Relaxed structures: NaBeP

In NaBeP, one Be atom in 12 was replaced by Al, In or Au. All runs used one cell of 36 atoms, in which the atoms and the lattice relaxed.

Al substituting for Be in NaBeP (P-6m2), 1 in 12, relaxed in r2SCAN (VASP):
{"group": "R32", "cell": {"a": 12.782, "c": 13.399}, "sites": [["Al", "3b", 0, 0, 0.5], ["Be", "6c", 0, 0, 0.1692], ["Be", "9e", 0, 0.4997, 0.5], ["Be", "18f", 0.0049, 0.5034, 0.8336], ["Na", "9d", 0, 0.3303, 0], ["Na", "9d", 0, 0.836, 0], ["Na", "18f", 0.0009, 0.8293, 0.6706], ["P", "9e", 0, 0.1776, 0.5], ["P", "9e", 0, 0.6664, 0.5], ["P", "18f", 0.0011, 0.1664, 0.8324]]}

Al substituting for Be in NaBeP (P-6m2), 1 in 12, relaxed in PBEsol (GPAW):
{"group": "R32", "cell": {"a": 12.782, "c": 13.382}, "sites": [["Al", "3b", 0, 0, 0.5], ["Be", "6c", 0, 0, 0.1695], ["Be", "9e", 0, 0.4997, 0.5], ["Be", "18f", 0.005, 0.5036, 0.8336], ["Na", "9d", 0, 0.3302, 0], ["Na", "9d", 0, 0.8362, 0], ["Na", "18f", 0.0006, 0.8287, 0.6706], ["P", "9e", 0, 0.1783, 0.5], ["P", "9e", 0, 0.6664, 0.5], ["P", "18f", 0.0012, 0.1664, 0.8322]]}

In substituting for Be in NaBeP (P-6m2), 1 in 12, relaxed in r2SCAN (VASP):
{"group": "R32", "cell": {"a": 12.865, "c": 13.443}, "sites": [["Be", "6c", 0, 0, 0.3298], ["Be", "9d", 0, 0.5006, 0], ["Be", "18f", 0.0085, 0.5045, 0.3335], ["In", "3a", 0, 0, 0], ["Na", "9e", 0, 0.3284, 0.5], ["Na", "9e", 0, 0.8371, 0.5], ["Na", "18f", 0.0005, 0.8279, 0.1709], ["P", "9d", 0, 0.1884, 0], ["P", "9d", 0, 0.6671, 0], ["P", "18f", 0.003, 0.1661, 0.3323]]}

In substituting for Be in NaBeP (P-6m2), 1 in 12, relaxed in PBEsol (GPAW):
{"group": "R32", "cell": {"a": 12.857, "c": 13.421}, "sites": [["Be", "6c", 0, 0, 0.3295], ["Be", "9d", 0, 0.5005, 0], ["Be", "18f", 0.0085, 0.5049, 0.3336], ["In", "3a", 0, 0, 0], ["Na", "9e", 0, 0.3283, 0.5], ["Na", "9e", 0, 0.8374, 0.5], ["Na", "18f", 0.0007, 0.8275, 0.1709], ["P", "9d", 0, 0.1884, 0], ["P", "9d", 0, 0.667, 0], ["P", "18f", 0.003, 0.1661, 0.3321]]}

Au substituting for Be in NaBeP (P-6m2), 1 in 12, relaxed in r2SCAN (VASP):
{"group": "R32", "cell": {"a": 12.814, "c": 13.406}, "sites": [["Au", "3a", 0, 0, 0], ["Be", "6c", 0, 0, 0.333], ["Be", "9d", 0, 0.5021, 0], ["Be", "18f", 0.0071, 0.5028, 0.3339], ["Na", "9e", 0, 0.33, 0.5], ["Na", "9e", 0, 0.8338, 0.5], ["Na", "18f", 0.0003, 0.8338, 0.8362], ["P", "9d", 0, 0.1848, 0], ["P", "9d", 0, 0.6675, 0], ["P", "18f", 0.0036, 0.1663, 0.3331]]}

Au substituting for Be in NaBeP (P-6m2), 1 in 12, relaxed in PBEsol (GPAW):
{"group": "R32", "cell": {"a": 12.816, "c": 13.385}, "sites": [["Au", "3a", 0, 0, 0], ["Be", "6c", 0, 0, 0.333], ["Be", "9d", 0, 0.5021, 0], ["Be", "18f", 0.0073, 0.503, 0.3339], ["Na", "9e", 0, 0.3303, 0.5], ["Na", "9e", 0, 0.8342, 0.5], ["Na", "18f", 0.0003, 0.8339, 0.8363], ["P", "9d", 0, 0.1851, 0], ["P", "9d", 0, 0.6675, 0], ["P", "18f", 0.0038, 0.1663, 0.3332]]}
